Relaxed structures: InGa3As2Sb2

In InGa3As2Sb2, every Sb atom was replaced by P or Bi. Each began in the structure of InGa3As2Sb2, and the atoms and the lattice relaxed within its symmetry.

InGa3As2Sb2 (Pmm2), relaxed in PBEsol (ABINIT):
{"group": "Pmm2", "cell": {"a": 4.243, "b": 8.465, "c": 6.004}, "sites": [["As", "1c", 0.5, 0, 0.7236], ["As", "1d", 0.5, 0.5, 0.7581], ["Ga", "1b", 0, 0.5, 0.9841], ["Ga", "2h", 0.5, 0.2573, 0.5168], ["In", "1a", 0, 0, 0.9813], ["Sb", "2g", 0, 0.2609, 0.2596]]}

InGa3As2Sb2 (Pmm2), relaxed in N12 (VASP):
{"group": "Pmm2", "cell": {"a": 4.24, "b": 8.457, "c": 6.003}, "sites": [["As", "1c", 0.5, 0, 0.7247], ["As", "1d", 0.5, 0.5, 0.7575], ["Ga", "1b", 0, 0.5, 0.9841], ["Ga", "2h", 0.5, 0.2567, 0.5167], ["In", "1a", 0, 0, 0.9812], ["Sb", "2g", 0, 0.2608, 0.2595]]}

InGa3As2Sb2 (Pmm2), relaxed in LDA (SIESTA):
{"group": "Pmm2", "cell": {"a": 4.223, "b": 8.43, "c": 5.972}, "sites": [["As", "1c", 0.5, 0, 0.7243], ["As", "1d", 0.5, 0.5, 0.7579], ["Ga", "1b", 0, 0.5, 0.9847], ["Ga", "2h", 0.5, 0.2571, 0.5163], ["In", "1a", 0, 0, 0.982], ["Sb", "2g", 0, 0.2606, 0.2593]]}

InGa3As2P2 (Pmm2), relaxed in r2SCAN (VASP):
{"group": "Pmm2", "cell": {"a": 3.991, "b": 8.03, "c": 5.678}, "sites": [["As", "1c", 0.5, 0, 0.7184], ["As", "1d", 0.5, 0.5, 0.7589], ["Ga", "1b", 0, 0.5, 0.0107], ["Ga", "2h", 0.5, 0.2588, 0.4922], ["In", "1a", 0, 0, 0.0085], ["P", "2g", 0, 0.2636, 0.2596]]}

InGa3As2P2 (Pmm2), relaxed in PBEsol (ABINIT):
{"group": "Pmm2", "cell": {"a": 3.985, "b": 8.015, "c": 5.665}, "sites": [["As", "1c", 0.5, 0, 0.7186], ["As", "1d", 0.5, 0.5, 0.759], ["Ga", "1b", 0, 0.5, 0.0108], ["Ga", "2h", 0.5, 0.259, 0.4918], ["In", "1a", 0, 0, 0.0088], ["P", "2g", 0, 0.2635, 0.2596]]}

InGa3As2P2 (Pmm2), relaxed in N12 (VASP):
{"group": "Pmm2", "cell": {"a": 3.97, "b": 7.979, "c": 5.645}, "sites": [["As", "1c", 0.5, 0, 0.7197], ["As", "1d", 0.5, 0.5, 0.7585], ["Ga", "1b", 0, 0.5, 0.011], ["Ga", "2h", 0.5, 0.2586, 0.4916], ["In", "1a", 0, 0, 0.009], ["P", "2g", 0, 0.263, 0.2593]]}

InGa3As2Bi2 (Pmm2), relaxed in PBEsol (ABINIT):
{"group": "Pmm2", "cell": {"a": 4.318, "b": 8.578, "c": 6.136}, "sites": [["As", "1c", 0.5, 0, 0.7252], ["As", "1d", 0.5, 0.5, 0.7578], ["Bi", "2g", 0, 0.2605, 0.2599], ["Ga", "1b", 0, 0.5, 0.976], ["Ga", "2h", 0.5, 0.2568, 0.5239], ["In", "1a", 0, 0, 0.9736]]}

InGa3As2Bi2 (Pmm2), relaxed in N12 (VASP):
{"group": "Pmm2", "cell": {"a": 4.327, "b": 8.59, "c": 6.164}, "sites": [["As", "1c", 0.5, 0, 0.7261], ["As", "1d", 0.5, 0.5, 0.7574], ["Bi", "2g", 0, 0.2604, 0.2599], ["Ga", "1b", 0, 0.5, 0.975], ["Ga", "2h", 0.5, 0.2565, 0.5249], ["In", "1a", 0, 0, 0.9718]]}

InGa3As2Bi2 (Pmm2), relaxed in LDA (SIESTA):
{"group": "Pmm2", "cell": {"a": 4.297, "b": 8.543, "c": 6.1}, "sites": [["As", "1c", 0.5, 0, 0.7258], ["As", "1d", 0.5, 0.5, 0.7576], ["Bi", "2g", 0, 0.2603, 0.2595], ["Ga", "1b", 0, 0.5, 0.9766], ["Ga", "2h", 0.5, 0.2566, 0.5233], ["In", "1a", 0, 0, 0.9745]]}

InGa3As2Bi2 (Pmm2), held on the lattice of InGa3As2Sb2, relaxed in r2SCAN (VASP):
{"group": "Pmm2", "cell": {"a": 4.259, "b": 8.494, "c": 6.016}, "sites": [["As", "1c", 0.5, 0, 0.7235], ["As", "1d", 0.5, 0.5, 0.7582], ["Bi", "2g", 0, 0.2608, 0.2598], ["Ga", "1b", 0, 0.5, 0.9763], ["Ga", "2h", 0.5, 0.257, 0.5243], ["In", "1a", 0, 0, 0.9739]]}

InGa3As2Bi2 (Pmm2), held on the lattice of InGa3As2Sb2, relaxed in PBEsol (ABINIT):
{"group": "Pmm2", "cell": {"a": 4.248, "b": 8.475, "c": 5.996}, "sites": [["As", "1c", 0.5, 0, 0.7235], ["As", "1d", 0.5, 0.5, 0.758], ["Bi", "2g", 0, 0.261, 0.2598], ["Ga", "1b", 0, 0.5, 0.975], ["Ga", "2h", 0.5, 0.2571, 0.5249], ["In", "1a", 0, 0, 0.9741]]}

InGa3As2Bi2 (Pmm2), held on the lattice of InGa3As2Sb2, relaxed in N12 (VASP):
{"group": "Pmm2", "cell": {"a": 4.246, "b": 8.462, "c": 5.995}, "sites": [["As", "1c", 0.5, 0, 0.7244], ["As", "1d", 0.5, 0.5, 0.7579], ["Bi", "2g", 0, 0.2609, 0.2598], ["Ga", "1b", 0, 0.5, 0.9738], ["Ga", "2h", 0.5, 0.2568, 0.526], ["In", "1a", 0, 0, 0.9724]]}
